Relaxed structures: Ge2SbGaTe5

Biaxial strain was applied to Ge2SbGaTe5 in the (0001) plane. Positive strain is tensile. Indices refer to the conventional cell of the ordered crystal (P3m1). The atoms and the rest of the lattice relaxed, so that the only stress is the imposed one.

Ge2SbGaTe5 (P3m1), -0.75% biaxial strain in the (0001) plane, relaxed in rev-vdW-DF2 (Quantum ESPRESSO):
{"group": "P3m1", "cell": {"a": 4.161, "c": 16.863}, "sites": [["Ga", "1a", 0, 0, 0.676], ["Ge", "1b", "1/3", "2/3", 0.0984], ["Ge", "1c", "2/3", "1/3", 0.8894], ["Sb", "1a", 0, 0, 0.3244], ["Te", "1a", 0, 0, 0.9956], ["Te", "1b", "1/3", "2/3", 0.4305], ["Te", "1b", "1/3", "2/3", 0.791], ["Te", "1c", "2/3", "1/3", 0.2009], ["Te", "1c", "2/3", "1/3", 0.5937]]}

Ge2SbGaTe5 (P3m1), +0.75% biaxial strain in the (0001) plane, relaxed in rev-vdW-DF2 (Quantum ESPRESSO) (doubtful):
{"group": "P3m1", "cell": {"a": 4.224, "c": 16.581}, "sites": [["Ga", "1a", 0, 0, 0.6753], ["Ge", "1b", "1/3", "2/3", 0.0989], ["Ge", "1c", "2/3", "1/3", 0.8893], ["Sb", "1a", 0, 0, 0.3256], ["Te", "1a", 0, 0, 0.9952], ["Te", "1b", "1/3", "2/3", 0.4317], ["Te", "1b", "1/3", "2/3", 0.7903], ["Te", "1c", "2/3", "1/3", 0.201], ["Te", "1c", "2/3", "1/3", 0.5928]]}

Ge2SbGaTe5 (P3m1), +1.5% biaxial strain in the (0001) plane, other dimensions held, relaxed in rev-vdW-DF2 (Quantum ESPRESSO) (doubtful):
{"group": "P3m1", "cell": {"a": 4.255, "c": 16.72}, "sites": [["Ga", "1a", 0, 0, 0.676], ["Ge", "1b", "1/3", "2/3", 0.0983], ["Ge", "1c", "2/3", "1/3", 0.8898], ["Sb", "1a", 0, 0, 0.3236], ["Te", "1a", 0, 0, 0.9959], ["Te", "1b", "1/3", "2/3", 0.4285], ["Te", "1b", "1/3", "2/3", 0.7923], ["Te", "1c", "2/3", "1/3", 0.2004], ["Te", "1c", "2/3", "1/3", 0.5952]]}
